Relaxed structures: W2Mo2S5Se3

One point defect at a time was put into W2Mo2S5Se3: W vacancy (next to 6 S); Mo-on-W antisite (next to 3 S and 3 Se); W interstitial. The perfect cell has 48 atoms. Its lattice was held, and the atoms relaxed.

W2Mo2S5Se3 (P3m1), relaxed in r2SCAN+rVV10:
{"group": "P3m1", "cell": {"a": 3.219, "c": 25.443}, "sites": [["Mo", "1b", "1/3", "2/3", 0.6204], ["Mo", "1c", "2/3", "1/3", 0.3787], ["S", "1b", "1/3", "2/3", 0.4389], ["S", "1b", "1/3", "2/3", 0.8124], ["S", "1c", "2/3", "1/3", 0.0651], ["S", "1c", "2/3", "1/3", 0.1867], ["S", "1c", "2/3", "1/3", 0.5603], ["Se", "1b", "1/3", "2/3", 0.312], ["Se", "1b", "1/3", "2/3", 0.9397], ["Se", "1c", "2/3", "1/3", 0.6872], ["W", "1b", "1/3", "2/3", 0.1259], ["W", "1c", "2/3", "1/3", 0.8727]]}

A neutral W vacancy (next to 6 S) in W2Mo2S5Se3 (P3m1), 48-atom cell, spin-polarized, relaxed in r2SCAN+rVV10:
{"group": "P3m1", "cell": {"a": 6.437, "c": 25.443}, "sites": [["Mo", "1a", 0, 0, 0.3801], ["Mo", "1c", "2/3", "1/3", 0.6217], ["Mo", "3d", 0.1667, 0.3333, 0.6217], ["Mo", "3d", 0.5, 0, 0.3801], ["S", "1a", 0, 0, 0.1868], ["S", "1a", 0, 0, 0.5618], ["S", "1c", "2/3", "1/3", 0.4401], ["S", "1c", "2/3", "1/3", 0.8153], ["S", "1c", "2/3", "1/3", 0.9325], ["S", "3d", 0.0001, 0.5001, 0.5617], ["S", "3d", 0.0001, 0.5001, 0.1868], ["S", "3d", 0.1667, 0.3333, 0.44], ["S", "3d", 0.1702, 0.3404, 0.8132], ["S", "3d", 0.1705, 0.341, 0.9348], ["Se", "1a", 0, 0, 0.0594], ["Se", "1a", 0, 0, 0.6886], ["Se", "1c", "2/3", "1/3", 0.3133], ["Se", "3d", 0.1667, 0.3333, 0.3133], ["Se", "3d", 0.5001, 0.0002, 0.0594], ["Se", "3d", 0.5001, 0.0002, 0.6886], ["W", "1c", "2/3", "1/3", 0.1266], ["W", "3d", 0.017, 0.5085, 0.8739], ["W", "3d", 0.1667, 0.3334, 0.1265]]}

A neutral W vacancy (next to 6 S) in W2Mo2S5Se3 (P3m1), 48-atom cell, spin-polarized, relaxed in rVV10 (doubtful):
{"group": "P3m1", "cell": {"a": 6.529, "c": 25.45}, "sites": [["Mo", "1a", 0, 0, 0.3802], ["Mo", "1c", "2/3", "1/3", 0.6212], ["Mo", "3d", 0.1667, 0.3334, 0.6213], ["Mo", "3d", 0.5, 0, 0.3802], ["S", "1a", 0, 0, 0.1879], ["S", "1a", 0, 0, 0.5606], ["S", "1c", "2/3", "1/3", 0.4409], ["S", "1c", "2/3", "1/3", 0.8147], ["S", "1c", "2/3", "1/3", 0.9332], ["S", "3d", 0.0001, 0.5001, 0.5606], ["S", "3d", 0.0001, 0.5001, 0.188], ["S", "3d", 0.1667, 0.3333, 0.4409], ["S", "3d", 0.1695, 0.339, 0.8125], ["S", "3d", 0.1698, 0.3396, 0.9357], ["Se", "1a", 0, 0, 0.0585], ["Se", "1a", 0, 0, 0.6893], ["Se", "1c", "2/3", "1/3", 0.3122], ["Se", "3d", 0.1667, 0.3333, 0.3122], ["Se", "3d", 0.5001, 0.0002, 0.0585], ["Se", "3d", 0.5001, 0.0002, 0.6894], ["W", "1c", "2/3", "1/3", 0.127], ["W", "3d", 0.0174, 0.5087, 0.8739], ["W", "3d", 0.1667, 0.3334, 0.1269]]}

A neutral Mo-on-W antisite (next to 3 S and 3 Se) in W2Mo2S5Se3 (P3m1), 48-atom cell, relaxed in r2SCAN+rVV10:
{"group": "P3m1", "cell": {"a": 6.437, "c": 25.443}, "sites": [["Mo", "1a", 0, 0, 0.1272], ["Mo", "1a", 0, 0, 0.6212], ["Mo", "1b", "1/3", "2/3", 0.3795], ["Mo", "3d", 0, 0.5, 0.6212], ["Mo", "3d", 0.3333, 0.1667, 0.3795], ["S", "1a", 0, 0, 0.4396], ["S", "1a", 0, 0, 0.8134], ["S", "1a", 0, 0, 0.935], ["S", "1b", "1/3", "2/3", 0.1876], ["S", "1b", "1/3", "2/3", 0.5611], ["S", "3d", 0, 0.5, 0.8134], ["S", "3d", 0, 0.5, 0.4396], ["S", "3d", "1/3", "1/6", 0.5611], ["S", "3d", 0.3339, 0.1669, 0.1876], ["S", "3d", 0.5, 0, 0.935], ["Se", "1a", 0, 0, 0.3127], ["Se", "1b", "1/3", "2/3", 0.0606], ["Se", "1b", "1/3", "2/3", 0.6879], ["Se", "3d", 0.3333, 0.1667, 0.0604], ["Se", "3d", "1/3", "1/6", 0.6879], ["Se", "3d", 0.5, 0, 0.3127], ["W", "1b", "1/3", "2/3", 0.8742], ["W", "3d", 0.3333, "1/6", 0.8742], ["W", "3d", 0.5006, 0.0013, 0.1274]]}

A neutral Mo-on-W antisite (next to 3 S and 3 Se) in W2Mo2S5Se3 (P3m1), 48-atom cell, relaxed in rVV10:
{"group": "P3m1", "cell": {"a": 6.529, "c": 25.45}, "sites": [["Mo", "1a", 0, 0, 0.1273], ["Mo", "1a", 0, 0, 0.6209], ["Mo", "1b", "1/3", "2/3", 0.3799], ["Mo", "3d", 0, 0.5, 0.6209], ["Mo", "3d", 0.3333, 0.1667, 0.3799], ["S", "1a", 0, 0, 0.4406], ["S", "1a", 0, 0, 0.8125], ["S", "1a", 0, 0, 0.9357], ["S", "1b", "1/3", "2/3", 0.1885], ["S", "1b", "1/3", "2/3", 0.5601], ["S", "3d", 0, 0.5, 0.8125], ["S", "3d", 0, 0.5, 0.4406], ["S", "3d", 0.3333, "1/6", 0.5601], ["S", "3d", 0.3338, 0.1669, 0.1885], ["S", "3d", 0.5, 0, 0.9357], ["Se", "1a", 0, 0, 0.3119], ["Se", "1b", "1/3", "2/3", 0.0594], ["Se", "1b", "1/3", "2/3", 0.6889], ["Se", "3d", 0.3332, 0.1666, 0.0592], ["Se", "3d", "1/3", "1/6", 0.6889], ["Se", "3d", 0.5, 0, 0.3119], ["W", "1b", "1/3", "2/3", 0.8741], ["W", "3d", 0.3333, 0.1667, 0.8741], ["W", "3d", 0.5007, 0.0013, 0.1276]]}
